Relaxed structures from a DFT study of N on Te's site in ZnTe (F-43m)

They can include metastable forms and reference structures, such as a clean host or a free molecule. Learned potentials proposed many of the starting structures, and made any amorphous part.

A periodic cell (NTe26Zn27, charge -1), relaxed in r2SCAN+rVV10:
54
Lattice="9.1221 0 -9.1221 0 9.1221 -9.1221 9.1221 9.1221 0" pbc="T T T"
Zn 15.204 15.216 -18.223
Zn 9.484 9.499 -17.875
Zn 11.79 11.808 -17.872
Te 13.602 13.598 -16.773
N 10.651 10.641 -16.73
Te 16.797 16.793 -16.749
Zn 11.795 9.499 -15.567
Zn 9.491 11.789 -15.577
Zn 9.109 6.115 -15.188
Zn 6.116 9.116 -15.19
Zn 15.163 12.179 -15.198
Zn 12.171 15.16 -15.196
Te 10.666 7.675 -13.759
Te 13.601 10.604 -13.767
Te 7.676 10.675 -13.759
Te 10.59 13.6 -13.768
Te 16.727 13.668 -13.686
Te 13.68 16.715 -13.691
Zn 6.083 6.081 -12.165
Zn 12.143 6.097 -12.163
Zn 9.111 9.118 -12.196
Zn 15.205 9.159 -12.164
Zn 6.081 12.15 -12.161
Zn 12.171 12.183 -12.209
Zn 9.15 15.22 -12.16
Zn 9.118 3.06 -12.119
Zn 3.062 9.116 -12.128
Te 10.644 10.641 -10.66
Te 10.688 4.483 -10.562
Te 7.606 7.594 -10.643
Te 13.68 7.61 -10.641
Te 16.803 10.607 -10.564
Te 4.486 10.675 -10.563
Te 7.607 13.682 -10.641
Te 13.684 13.669 -10.643
Te 10.62 16.801 -10.564
Zn 6.127 3.061 -9.127
Zn 9.116 6.044 -9.129
Zn 3.059 6.117 -9.137
Zn 6.055 9.12 -9.137
Zn 12.157 9.142 -9.11
Zn 9.134 12.164 -9.114
Te 7.684 4.482 -7.554
Te 10.644 7.583 -7.602
Te 4.483 7.684 -7.58
Te 7.591 10.641 -7.604
Te 13.701 10.644 -7.599
Te 10.646 13.697 -7.601
Zn 6.081 6.102 -6.107
Zn 9.139 9.141 -6.088
Zn 12.159 12.164 -6.086
Te 4.561 4.564 -4.566
Te 7.607 7.61 -4.565
Te 10.649 10.643 -4.543

A periodic cell (NTe26Zn27, charge +1), relaxed in r2SCAN+rVV10:
54
Lattice="9.1221 0 -9.1221 0 9.1221 -9.1221 9.1221 9.1221 0" pbc="T T T"
Te 16.732 16.715 -16.694
N 11.476 11.465 -16.398
Te 13.043 13.026 -16.444
Zn 12.158 9.784 -15.478
Zn 9.791 12.15 -15.482
Zn 15.141 12.053 -15.082
Zn 12.049 15.133 -15.089
Te 7.782 10.713 -13.852
Te 10.706 7.793 -13.847
Te 16.668 13.713 -13.759
Te 13.712 16.667 -13.765
Te 13.67 10.622 -13.48
Te 10.617 13.667 -13.483
Zn 6.086 6.101 -12.151
Zn 9.121 9.144 -12.229
Zn 12.194 12.2 -11.965
Te 10.598 4.515 -10.729
Te 7.626 7.615 -10.68
Te 4.519 10.584 -10.736
Te 16.691 10.691 -10.68
Te 10.685 16.682 -10.672
Te 13.566 7.537 -10.625
Te 10.611 10.612 -10.587
Te 7.53 13.558 -10.611
Te 13.748 13.741 -10.535
Zn 9.105 6.057 -9.168
Zn 6.065 9.111 -9.176
Zn 6.136 3.089 -9.026
Zn 3.084 6.133 -9.025
Zn 12.119 9.123 -9.047
Zn 9.121 12.126 -9.039
Te 10.63 7.529 -7.586
Te 4.507 7.76 -7.556
Te 7.536 10.622 -7.584
Te 13.694 10.632 -7.612
Te 10.644 13.685 -7.603
Te 7.771 4.491 -7.542
Zn 6.098 6.103 -6.136
Zn 9.095 9.092 -6.117
Zn 12.156 12.147 -6.111
Zn 6.105 0.082 -6.048
Zn 0.088 6.102 -6.041
Te 4.557 4.563 -4.632
Te 10.616 10.61 -4.624
Te 7.584 7.579 -4.544
Zn 6.083 2.987 -3.193
Zn 2.978 6.101 -3.189
Zn 12.164 9.084 -3.169
Zn 9.088 12.175 -3.167
Zn 9.008 6.055 -2.969
Zn 6.056 9.024 -2.982
Zn 8.829 8.834 -0.358
Zn 6.311 6.319 -0.278
Zn 2.655 2.649 -0.153

A periodic cell (NTe26Zn27, charge -3), relaxed in r2SCAN+rVV10:
54
Lattice="9.1221 0 -9.1221 0 9.1221 -9.1221 9.1221 9.1221 0" pbc="T T T"
Zn 15.183 15.198 -18.188
Zn 9.49 9.405 -17.851
Zn 11.761 11.637 -17.892
Te 13.561 13.582 -16.825
Te 16.766 16.784 -16.765
N 10.625 10.55 -16.739
Zn 11.748 9.411 -15.618
Zn 9.476 11.656 -15.612
Zn 9.096 6.142 -15.18
Zn 6.127 9.129 -15.178
Zn 15.112 12.195 -15.219
Zn 12.158 15.124 -15.215
Te 13.59 10.59 -13.78
Te 7.678 10.701 -13.765
Te 10.547 13.587 -13.809
Te 10.671 7.677 -13.743
Te 16.715 13.659 -13.691
Te 13.66 16.712 -13.708
Zn 12.152 12.198 -12.259
Zn 12.078 6.08 -12.162
Zn 9.087 9.124 -12.218
Zn 15.194 9.212 -12.172
Zn 6.078 12.095 -12.178
Zn 9.186 15.207 -12.181
Zn 15.196 15.209 -12.172
Zn 9.123 3.083 -12.082
Zn 3.07 9.129 -12.113
Te 13.681 7.606 -10.661
Te 10.634 10.653 -10.67
Te 7.584 13.704 -10.669
Te 13.676 13.661 -10.65
Te 7.61 7.586 -10.639
Te 16.792 10.599 -10.571
Te 4.491 10.703 -10.573
Te 10.606 16.789 -10.593
Te 10.724 4.468 -10.532
Zn 6.033 9.126 -9.159
Zn 6.161 3.084 -9.119
Zn 9.119 6.007 -9.13
Zn 3.068 6.146 -9.146
Zn 12.169 9.142 -9.13
Zn 9.113 12.197 -9.138
Te 10.638 7.596 -7.609
Te 4.505 7.684 -7.573
Te 7.582 10.653 -7.613
Te 13.698 10.659 -7.6
Te 10.643 13.713 -7.604
Te 7.715 4.472 -7.522
Zn 6.083 6.085 -6.163
Zn 3.057 3.081 -6.065
Zn 9.121 9.144 -6.076
Te 7.589 7.61 -4.563
Te 4.578 4.595 -4.545
Te 10.648 10.661 -4.542

A periodic cell (NTe26Zn27, charge -2, atomic moments summing to 0.6 μB), relaxed in r2SCAN+rVV10:
54
Lattice="9.1221 0 -9.1221 0 9.1221 -9.1221 9.1221 9.1221 0" pbc="T T T"
Zn 15.198 15.211 -18.206
Zn 9.488 9.468 -17.874
Zn 11.776 11.731 -17.883
Te 13.585 13.594 -16.8
Te 16.785 16.792 -16.759
N 10.632 10.61 -16.733
Zn 11.766 9.469 -15.604
Zn 9.477 11.734 -15.59
Zn 9.103 6.129 -15.186
Zn 6.122 9.117 -15.183
Zn 15.136 12.189 -15.207
Zn 12.165 15.141 -15.205
Te 10.669 7.679 -13.756
Te 13.595 10.595 -13.776
Te 7.672 10.685 -13.758
Te 10.569 13.596 -13.783
Te 16.722 13.664 -13.689
Te 13.67 16.71 -13.697
Zn 12.11 6.093 -12.167
Zn 9.1 9.12 -12.207
Zn 15.197 9.182 -12.17
Zn 6.078 12.121 -12.166
Zn 12.163 12.189 -12.234
Zn 9.165 15.213 -12.17
Zn 15.203 15.203 -12.167
Zn 9.12 3.071 -12.101
Zn 3.066 9.118 -12.119
Te 13.68 7.606 -10.651
Te 10.639 10.646 -10.665
Te 7.594 13.691 -10.654
Te 10.704 4.482 -10.552
Te 7.606 7.592 -10.64
Te 16.795 10.6 -10.57
Te 4.489 10.686 -10.569
Te 13.678 13.665 -10.647
Te 10.609 16.793 -10.58
Zn 6.142 3.071 -9.125
Zn 9.115 6.029 -9.13
Zn 3.062 6.13 -9.142
Zn 6.042 9.122 -9.144
Zn 12.162 9.141 -9.12
Zn 9.123 12.179 -9.125
Te 10.641 7.589 -7.605
Te 4.491 7.681 -7.575
Te 7.585 10.646 -7.607
Te 13.701 10.648 -7.599
Te 10.645 13.704 -7.602
Te 7.692 4.482 -7.541
Zn 3.046 3.057 -6.076
Zn 6.078 6.094 -6.134
Zn 9.128 9.142 -6.082
Te 4.566 4.576 -4.556
Te 7.596 7.607 -4.565
Te 10.648 10.649 -4.54

A periodic cell (NTe63Zn64, charge -1), relaxed in r2SCAN+rVV10:
128
Lattice="-12.1628 0 12.1628 0 12.1628 12.1628 -12.1628 12.1628 0" pbc="T T T"
Zn -12.174 9.164 3.049
Zn -15.16 12.152 3.049
Te -10.618 10.739 4.463
Te -13.587 13.71 4.463
Te -4.556 4.556 4.558
Te -7.609 7.611 4.554
Zn -9.152 9.176 6.03
Zn -12.172 12.158 6.039
Zn -15.154 15.181 6.029
Zn -9.128 3.032 6.093
Zn -12.163 6.081 6.091
Zn -6.088 6.086 6.076
Zn -15.201 9.118 6.082
Zn -18.237 12.156 6.089
Te -7.605 4.556 7.609
Te -10.628 7.597 7.603
Te -4.562 7.602 7.601
Te -13.679 10.643 7.595
Te -7.61 10.646 7.593
Te -16.723 13.695 7.601
Te -10.643 13.681 7.583
Te -13.678 16.715 7.593
Zn -15.201 6.079 9.124
Zn -3.04 6.082 9.123
Zn -18.243 9.118 9.125
Zn -12.167 9.115 9.117
Zn -6.084 9.128 9.123
Zn -15.208 12.161 9.117
Zn -9.131 12.172 9.113
Zn -12.155 15.197 9.113
Zn -12.168 3.046 9.174
Zn -9.145 6.032 9.173
Zn -21.275 12.154 9.169
Zn -18.295 15.18 9.171
Te -13.676 7.589 10.65
Te -7.607 7.592 10.648
Te -16.729 10.643 10.646
Te -10.642 10.635 10.641
Te -4.556 10.646 10.649
Te -13.683 13.679 10.642
Te -7.603 13.68 10.643
Te -16.732 16.715 10.648
Te -10.645 16.722 10.643
Te -13.678 19.77 10.648
Te -10.606 4.459 10.745
Te -19.86 13.712 10.74
Zn -15.154 3.048 12.158
Zn -12.168 6.035 12.159
Zn -18.236 6.083 12.163
Zn -15.208 9.116 12.16
Zn -9.13 9.112 12.172
Zn -21.277 9.165 12.153
Zn -18.285 12.159 12.153
Zn -12.167 12.156 12.159
Zn -6.069 12.176 12.174
Zn -15.212 15.197 12.17
Zn -9.122 15.206 12.161
Zn -18.297 18.193 12.183
Zn -12.153 18.259 12.173
Zn -15.155 21.336 12.187
Zn -23.955 12.534 12.533
Zn -21.66 14.832 12.538
Te -19.865 16.62 13.645
Te -13.583 4.459 13.72
Te -16.724 7.598 13.699
Te -10.642 7.579 13.685
Te -13.685 10.635 13.685
Te -7.602 10.64 13.682
Te -19.863 10.741 13.708
N -22.805 13.679 13.681
Te -16.741 13.681 13.683
Te -10.645 13.678 13.681
Te -4.539 13.682 13.687
Te -13.683 16.722 13.682
Te -7.6 16.72 13.686
Te -16.726 19.758 13.669
Te -10.64 19.782 13.686
Te -13.585 22.9 13.654
Zn -21.657 12.536 14.833
Zn -23.957 14.827 14.828
Zn -15.154 6.032 15.182
Zn -12.154 9.112 15.197
Zn -18.297 9.177 15.174
Zn -15.212 12.172 15.195
Zn -9.121 12.161 15.206
Zn -18.293 15.209 15.206
Zn -12.165 15.206 15.205
Zn -6.071 15.195 15.199
Zn -21.283 18.191 15.208
Zn -15.21 18.245 15.204
Zn -9.129 18.254 15.197
Zn -18.245 21.278 15.203
Te -19.866 13.646 16.622
Te -22.847 16.62 16.623
Te -13.678 7.592 16.72
Te -16.733 10.646 16.716
Te -10.644 10.639 16.725
Te -13.683 13.679 16.724
Te -7.597 13.677 16.73
Te -16.733 16.711 16.717
Te -10.64 16.72 16.727
Te -19.773 19.75 16.716
Te -13.675 19.762 16.721
Te -16.716 22.8 16.719
Zn -15.203 9.129 18.242
Zn -18.299 12.185 18.19
Zn -21.284 15.21 18.193
Zn -15.208 15.203 18.247
Zn -24.306 18.194 18.192
Zn -18.249 18.239 18.24
Zn -21.285 21.278 18.245
Zn -12.152 12.175 18.258
Te -13.677 10.646 19.772
Te -16.726 13.665 19.763
Te -10.639 13.681 19.788
Te -19.773 16.711 19.755
Te -13.677 16.709 19.776
Te -22.82 19.758 19.762
Te -16.724 19.756 19.764
Te -19.769 22.801 19.774
Zn -15.154 12.186 21.336
Zn -18.242 15.204 21.28
Zn -21.284 18.245 21.279
Zn -24.301 21.337 21.334
Te -16.715 16.711 22.811
Te -19.769 19.763 22.812
Te -13.583 13.645 22.908
Te -22.835 22.899 22.902

A periodic cell (NTe63Zn64, charge -2, atomic moments summing to 0.5 μB), relaxed in r2SCAN+rVV10:
128
Lattice="-12.1628 0 12.1628 0 12.1628 12.1628 -12.1628 12.1628 0" pbc="T T T"
Zn -6.062 3.033 3.04
Zn -9.129 6.096 3.036
Zn -12.177 9.171 3.051
Zn -15.152 12.15 3.054
Te -10.614 10.727 4.473
Te -13.595 13.713 4.468
Te -4.545 4.555 4.561
Te -7.606 7.612 4.557
Zn -9.161 9.171 6.032
Zn -12.178 12.156 6.028
Zn -15.153 15.158 6.035
Zn -9.123 3.033 6.103
Zn -12.165 6.083 6.098
Zn -6.09 6.076 6.074
Zn -15.201 9.118 6.082
Zn -18.231 12.15 6.096
Te -7.602 4.555 7.619
Te -10.629 7.598 7.605
Te -4.562 7.6 7.601
Te -13.679 10.639 7.598
Te -7.608 10.645 7.59
Te -16.725 13.692 7.601
Te -10.645 13.68 7.577
Te -13.681 16.718 7.588
Zn -15.2 6.077 9.126
Zn -18.243 9.118 9.126
Zn -12.17 9.109 9.118
Zn -6.087 9.128 9.126
Zn -15.213 12.159 9.111
Zn -9.132 12.172 9.106
Zn -12.159 15.198 9.103
Zn -15.199 18.239 9.126
Zn -12.164 3.049 9.19
Zn -9.16 6.03 9.175
Zn -21.271 12.151 9.176
Zn -18.291 15.158 9.173
Te -7.603 7.585 10.649
Te -16.726 10.64 10.647
Te -10.639 10.632 10.639
Te -4.549 10.643 10.648
Te -13.685 13.68 10.639
Te -7.6 13.675 10.642
Te -16.737 16.717 10.645
Te -10.646 16.721 10.641
Te -13.681 19.773 10.645
Te -10.591 4.457 10.745
Te -13.671 7.581 10.654
Te -19.857 13.714 10.733
Zn -21.274 9.171 12.149
Zn -18.295 12.157 12.148
Zn -15.138 3.05 12.162
Zn -12.164 6.008 12.161
Zn -18.229 6.083 12.163
Zn -15.207 9.108 12.156
Zn -9.128 9.103 12.172
Zn -12.169 12.153 12.155
Zn -6.062 12.171 12.174
Zn -15.221 15.198 12.166
Zn -9.119 15.206 12.159
Zn -18.299 18.183 12.204
Zn -12.156 18.265 12.169
Zn -15.156 21.328 12.203
Zn -23.953 12.512 12.542
Zn -21.666 14.771 12.543
Te -19.87 16.616 13.63
Te -13.582 4.457 13.735
Te -16.721 7.598 13.697
Te -10.643 7.572 13.683
Te -13.685 10.632 13.686
Te -7.6 10.636 13.681
Te -19.852 10.727 13.712
N -22.809 13.643 13.683
Te -16.747 13.68 13.681
Te -10.645 13.675 13.681
Te -4.535 13.681 13.686
Te -13.684 16.721 13.679
Te -7.597 16.72 13.689
Te -16.73 19.757 13.67
Te -10.641 19.783 13.685
Te -13.597 22.888 13.652
Zn -21.67 12.512 14.817
Zn -23.953 14.773 14.823
Zn -15.151 6.03 15.167
Zn -12.154 9.103 15.198
Zn -18.293 9.171 15.165
Zn -15.218 12.171 15.194
Zn -9.118 12.158 15.208
Zn -18.313 15.211 15.2
Zn -12.167 15.206 15.207
Zn -21.285 18.168 15.203
Zn -15.217 18.246 15.203
Zn -18.244 21.268 15.207
Te -19.863 13.638 16.625
Te -22.858 16.617 16.618
Te -13.677 7.586 16.723
Te -16.735 10.645 16.719
Te -10.644 10.636 16.726
Te -13.683 13.674 16.727
Te -7.594 13.676 16.732
Te -16.735 16.707 16.714
Te -10.638 16.719 16.731
Te -19.778 19.741 16.711
Te -13.678 19.756 16.722
Te -16.719 22.796 16.718
Zn -15.199 9.128 18.24
Zn -18.301 12.198 18.187
Zn -21.287 15.211 18.174
Zn -15.211 15.206 18.247
Zn -24.284 18.183 18.189
Zn -18.252 18.235 18.237
Zn -21.281 21.268 18.245
Zn -12.152 12.171 18.265
Te -13.677 10.643 19.778
Te -16.729 13.668 19.76
Te -10.639 13.68 19.793
Te -19.775 16.707 19.753
Te -13.677 16.707 19.777
Te -22.818 19.757 19.758
Te -16.725 19.753 19.764
Te -19.77 22.796 19.772
Zn -15.157 12.199 21.332
Zn -18.241 15.206 21.278
Zn -21.285 18.246 21.272
Zn -24.284 21.328 21.334
Te -16.713 16.707 22.812
Te -19.767 19.756 22.811
Te -13.592 13.637 22.899
Te -22.838 22.889 22.893

A periodic cell (NTe26Zn27, charge -1), relaxed in HSE06:
54
Lattice="9.1221 0 -9.1221 0 9.1221 -9.1221 9.1221 9.1221 0" pbc="T T T"
Zn 15.204 15.216 -18.223
Zn 9.484 9.499 -17.875
Zn 11.79 11.808 -17.872
Te 13.602 13.598 -16.773
N 10.651 10.641 -16.73
Te 16.797 16.793 -16.749
Zn 11.795 9.499 -15.567
Zn 9.491 11.789 -15.577
Zn 9.109 6.115 -15.188
Zn 6.116 9.116 -15.19
Zn 15.163 12.179 -15.198
Zn 12.171 15.16 -15.196
Te 10.666 7.675 -13.759
Te 13.601 10.604 -13.767
Te 7.676 10.675 -13.759
Te 10.59 13.6 -13.768
Te 16.727 13.668 -13.686
Te 13.68 16.715 -13.691
Zn 6.083 6.081 -12.165
Zn 12.143 6.097 -12.163
Zn 9.111 9.118 -12.196
Zn 15.205 9.159 -12.164
Zn 6.081 12.15 -12.161
Zn 12.171 12.183 -12.209
Zn 9.15 15.22 -12.16
Zn 9.118 3.06 -12.119
Zn 3.062 9.116 -12.128
Te 10.644 10.641 -10.66
Te 10.688 4.483 -10.562
Te 7.606 7.594 -10.643
Te 13.68 7.61 -10.641
Te 16.803 10.607 -10.564
Te 4.486 10.675 -10.563
Te 7.607 13.682 -10.641
Te 13.684 13.669 -10.643
Te 10.62 16.801 -10.564
Zn 6.127 3.061 -9.127
Zn 9.116 6.044 -9.129
Zn 3.059 6.117 -9.137
Zn 6.055 9.12 -9.137
Zn 12.157 9.142 -9.11
Zn 9.134 12.164 -9.114
Te 7.684 4.482 -7.554
Te 10.644 7.583 -7.602
Te 4.483 7.684 -7.58
Te 7.591 10.641 -7.604
Te 13.701 10.644 -7.599
Te 10.646 13.697 -7.601
Zn 6.081 6.102 -6.107
Zn 9.139 9.141 -6.088
Zn 12.159 12.164 -6.086
Te 4.561 4.564 -4.566
Te 7.607 7.61 -4.565
Te 10.649 10.643 -4.543

A periodic cell (NTe26Zn27, charge -2, net moment 1 μB), relaxed in HSE06:
54
Lattice="9.1221 0 -9.1221 0 9.1221 -9.1221 9.1221 9.1221 0" pbc="T T T"
Zn 15.198 15.211 -18.206
Zn 9.488 9.468 -17.874
Zn 11.776 11.731 -17.883
Te 13.585 13.594 -16.8
Te 16.785 16.792 -16.759
N 10.632 10.61 -16.733
Zn 11.766 9.469 -15.604
Zn 9.477 11.734 -15.59
Zn 9.103 6.129 -15.186
Zn 6.122 9.117 -15.183
Zn 15.136 12.189 -15.207
Zn 12.165 15.141 -15.205
Te 10.669 7.679 -13.756
Te 13.595 10.595 -13.776
Te 7.672 10.685 -13.758
Te 10.569 13.596 -13.783
Te 16.722 13.664 -13.689
Te 13.67 16.71 -13.697
Zn 12.11 6.093 -12.167
Zn 9.1 9.12 -12.207
Zn 15.197 9.182 -12.17
Zn 6.078 12.121 -12.166
Zn 12.163 12.189 -12.234
Zn 9.165 15.213 -12.17
Zn 15.203 15.203 -12.167
Zn 9.12 3.071 -12.101
Zn 3.066 9.118 -12.119
Te 13.68 7.606 -10.651
Te 10.639 10.646 -10.665
Te 7.594 13.691 -10.654
Te 10.704 4.482 -10.552
Te 7.606 7.592 -10.64
Te 16.795 10.6 -10.57
Te 4.489 10.686 -10.569
Te 13.678 13.665 -10.647
Te 10.609 16.793 -10.58
Zn 6.142 3.071 -9.125
Zn 9.115 6.029 -9.13
Zn 3.062 6.13 -9.142
Zn 6.042 9.122 -9.144
Zn 12.162 9.141 -9.12
Zn 9.123 12.179 -9.125
Te 10.641 7.589 -7.605
Te 4.491 7.681 -7.575
Te 7.585 10.646 -7.607
Te 13.701 10.648 -7.599
Te 10.645 13.704 -7.602
Te 7.692 4.482 -7.541
Zn 3.046 3.057 -6.076
Zn 6.078 6.094 -6.134
Zn 9.128 9.142 -6.082
Te 4.566 4.576 -4.556
Te 7.596 7.607 -4.565
Te 10.648 10.649 -4.54

A periodic cell (NTe26Zn27, net moment 1 μB), relaxed in HSE06:
54
Lattice="9.1221 0 -9.1221 0 9.1221 -9.1221 9.1221 9.1221 0" pbc="T T T"
Zn 15.203 15.22 -18.222
Zn 9.487 9.499 -17.877
Zn 11.791 11.804 -17.871
Te 13.6 13.591 -16.773
N 10.645 10.642 -16.724
Te 16.796 16.789 -16.749
Zn 11.798 9.499 -15.569
Zn 9.491 11.801 -15.574
Zn 9.111 6.121 -15.19
Zn 6.116 9.126 -15.185
Zn 15.16 12.186 -15.197
Zn 12.17 15.166 -15.198
Te 10.666 7.671 -13.758
Te 13.601 10.594 -13.767
Te 7.674 10.675 -13.757
Te 10.594 13.593 -13.77
Te 16.726 13.663 -13.686
Te 13.679 16.707 -13.69
Zn 6.083 6.088 -12.165
Zn 12.137 6.1 -12.161
Zn 9.105 9.129 -12.196
Zn 15.205 9.158 -12.163
Zn 6.083 12.155 -12.163
Zn 12.172 12.188 -12.211
Zn 9.152 15.223 -12.165
Zn 9.117 3.066 -12.117
Zn 3.065 9.127 -12.127
Te 10.642 10.636 -10.661
Te 10.686 4.475 -10.559
Te 7.605 7.586 -10.642
Te 13.677 7.604 -10.64
Te 16.803 10.598 -10.563
Te 4.493 10.675 -10.569
Te 7.606 13.681 -10.644
Te 13.683 13.663 -10.643
Te 10.621 16.792 -10.57
Zn 6.128 3.068 -9.128
Zn 3.058 6.123 -9.136
Zn 9.116 6.051 -9.127
Zn 6.053 9.129 -9.14
Zn 12.157 9.147 -9.11
Zn 9.131 12.173 -9.117
Te 7.686 4.474 -7.558
Te 10.644 7.58 -7.602
Te 4.489 7.674 -7.58
Te 7.59 10.636 -7.603
Te 13.701 10.639 -7.598
Te 10.646 13.689 -7.601
Zn 3.04 3.051 -6.083
Zn 6.086 6.102 -6.109
Zn 9.139 9.147 -6.087
Te 4.562 4.563 -4.564
Te 7.609 7.604 -4.567
Te 10.65 10.638 -4.541

A periodic cell (NTe26Zn27, charge +1), relaxed in HSE06:
54
Lattice="9.1221 0 -9.1221 0 9.1221 -9.1221 9.1221 9.1221 0" pbc="T T T"
Te 16.725 16.708 -16.683
N 11.467 11.456 -16.41
Te 13.016 13.003 -16.401
Zn 12.161 9.781 -15.487
Zn 9.789 12.153 -15.493
Zn 15.154 12.047 -15.077
Zn 12.044 15.148 -15.084
Te 10.727 7.801 -13.85
Te 7.793 10.739 -13.855
Te 16.672 13.717 -13.752
Te 13.718 16.671 -13.757
Te 13.66 10.627 -13.49
Te 10.624 13.653 -13.493
Zn 9.125 9.145 -12.243
Zn 6.089 6.1 -12.143
Zn 12.194 12.198 -11.965
Te 10.604 4.52 -10.73
Te 7.634 7.623 -10.685
Te 4.519 10.586 -10.734
Te 16.685 10.691 -10.681
Te 10.685 16.676 -10.672
Te 13.556 7.547 -10.633
Te 10.608 10.608 -10.598
Te 7.54 13.552 -10.622
Te 13.743 13.738 -10.531
Zn 9.095 6.05 -9.17
Zn 6.062 9.102 -9.178
Zn 6.142 3.093 -9.023
Zn 3.087 6.137 -9.021
Zn 12.116 9.128 -9.048
Zn 9.125 12.122 -9.043
Te 10.619 7.528 -7.596
Te 7.535 10.614 -7.59
Te 13.702 10.636 -7.611
Te 10.644 13.69 -7.602
Te 7.767 4.492 -7.522
Te 4.507 7.762 -7.544
Zn 6.099 6.107 -6.131
Zn 9.09 9.087 -6.116
Zn 12.158 12.148 -6.111
Zn 6.111 0.094 -6.035
Zn 0.097 6.107 -6.029
Te 4.562 4.564 -4.637
Te 10.614 10.612 -4.623
Te 7.583 7.579 -4.537
Zn 6.084 2.985 -3.198
Zn 2.979 6.101 -3.198
Zn 12.164 9.082 -3.166
Zn 9.087 12.176 -3.162
Zn 9.018 6.048 -2.979
Zn 6.049 9.029 -2.987
Zn 8.824 8.83 -0.351
Zn 6.305 6.314 -0.286
Zn 2.647 2.643 -0.161

A periodic cell (NTe26Zn27, charge -3), relaxed in HSE06:
54
Lattice="9.1221 0 -9.1221 0 9.1221 -9.1221 9.1221 9.1221 0" pbc="T T T"
Zn 15.186 15.201 -18.19
Zn 9.49 9.411 -17.856
Zn 11.759 11.641 -17.89
Te 13.574 13.591 -16.822
Te 16.76 16.781 -16.761
N 10.624 10.549 -16.741
Zn 11.749 9.417 -15.619
Zn 9.477 11.657 -15.614
Zn 9.097 6.143 -15.181
Zn 6.127 9.13 -15.176
Zn 15.111 12.195 -15.217
Zn 12.159 15.123 -15.215
Te 13.599 10.587 -13.77
Te 7.671 10.7 -13.76
Te 10.552 13.597 -13.794
Te 10.673 7.672 -13.743
Te 16.715 13.66 -13.692
Te 13.662 16.708 -13.703
Zn 12.154 12.196 -12.258
Zn 12.081 6.082 -12.164
Zn 9.09 9.127 -12.219
Zn 15.196 9.205 -12.171
Zn 6.077 12.089 -12.176
Zn 9.184 15.207 -12.179
Zn 15.199 15.208 -12.17
Zn 9.12 3.08 -12.08
Zn 3.072 9.131 -12.113
Te 13.682 7.606 -10.659
Te 10.635 10.654 -10.667
Te 7.584 13.703 -10.667
Te 13.675 13.663 -10.652
Te 7.61 7.588 -10.638
Te 16.788 10.591 -10.577
Te 4.495 10.702 -10.576
Te 10.607 16.786 -10.602
Te 10.72 4.476 -10.543
Zn 6.032 9.128 -9.155
Zn 6.162 3.081 -9.124
Zn 9.118 6.007 -9.127
Zn 3.066 6.147 -9.147
Zn 12.168 9.141 -9.132
Zn 9.111 12.197 -9.14
Te 10.639 7.598 -7.609
Te 4.506 7.676 -7.572
Te 7.585 10.656 -7.613
Te 13.698 10.658 -7.602
Te 10.641 13.711 -7.605
Te 7.7 4.477 -7.524
Zn 6.084 6.087 -6.162
Zn 3.055 3.077 -6.067
Zn 9.118 9.142 -6.078
Te 4.576 4.591 -4.551
Te 7.591 7.609 -4.561
Te 10.643 10.656 -4.544

A periodic cell (NTe26Zn27, charge +1), relaxed in DD-RSH-CAM:
54
Lattice="9.1221 0 -9.1221 0 9.1221 -9.1221 9.1221 9.1221 0" pbc="T T T"
Te 16.721 16.703 -16.674
N 11.47 11.459 -16.431
Te 13 12.985 -16.444
Zn 12.156 9.788 -15.498
Zn 9.798 12.147 -15.5
Zn 15.14 12.053 -15.089
Zn 12.053 15.134 -15.098
Te 10.735 7.824 -13.871
Te 7.814 10.746 -13.875
Te 16.666 13.721 -13.762
Te 13.719 16.668 -13.768
Te 13.665 10.62 -13.481
Te 10.618 13.662 -13.483
Zn 9.132 9.15 -12.247
Zn 6.085 6.097 -12.146
Zn 15.172 9.021 -12.087
Zn 9.01 15.169 -12.081
Zn 12.2 12.203 -11.963
Te 10.603 4.527 -10.738
Te 7.635 7.624 -10.694
Te 4.527 10.589 -10.743
Te 16.695 10.701 -10.671
Te 10.69 16.686 -10.662
Te 13.55 7.533 -10.617
Te 10.612 10.613 -10.594
Te 7.524 13.547 -10.604
Te 13.75 13.746 -10.521
Zn 9.099 6.056 -9.175
Zn 6.067 9.105 -9.183
Zn 6.146 3.094 -9.014
Zn 3.087 6.14 -9.014
Zn 12.113 9.123 -9.048
Zn 9.122 12.118 -9.043
Te 10.624 7.526 -7.589
Te 7.53 10.62 -7.586
Te 13.699 10.631 -7.613
Te 10.64 13.687 -7.604
Te 7.781 4.497 -7.52
Te 4.511 7.772 -7.541
Zn 6.103 6.109 -6.132
Zn 9.086 9.084 -6.119
Zn 12.157 12.144 -6.113
Zn 6.115 0.096 -6.033
Zn 0.102 6.108 -6.025
Te 4.561 4.566 -4.634
Te 10.613 10.61 -4.624
Te 7.586 7.584 -4.527
Zn 6.096 2.981 -3.206
Zn 2.973 6.112 -3.207
Zn 12.166 9.076 -3.171
Zn 9.083 12.18 -3.17
Zn 8.839 8.847 -0.318
Zn 2.621 2.616 -0.187
Zn 6.261 6.272 -0.232
